Relaxed structures: YAu2In

In YAu2In, every Au atom was replaced by Cu or Pd. Each began in the structure of YAu2In, and the atoms and the lattice relaxed within its symmetry.

YPd2In (Fm-3m), relaxed in LDA (Quantum ESPRESSO):
{"group": "Fm-3m", "cell": {"a": 6.619}, "sites": [["In", "4b", 0, 0, 0.5], ["Pd", "8c", 0.25, 0.25, 0.25], ["Y", "4a", 0, 0, 0]]}

YPd2In (Fm-3m), held on the lattice of YAu2In, relaxed in PBEsol (VASP):
{"group": "Fm-3m", "cell": {"a": 6.882}, "sites": [["In", "4b", 0, 0, 0.5], ["Pd", "8c", 0.25, 0.25, 0.25], ["Y", "4a", 0, 0, 0]]}

YPd2In (Fm-3m), held on the lattice of YAu2In, relaxed in LDA (Quantum ESPRESSO):
{"group": "Fm-3m", "cell": {"a": 6.811}, "sites": [["In", "4b", 0, 0, 0.5], ["Pd", "8c", 0.25, 0.25, 0.25], ["Y", "4a", 0, 0, 0]]}
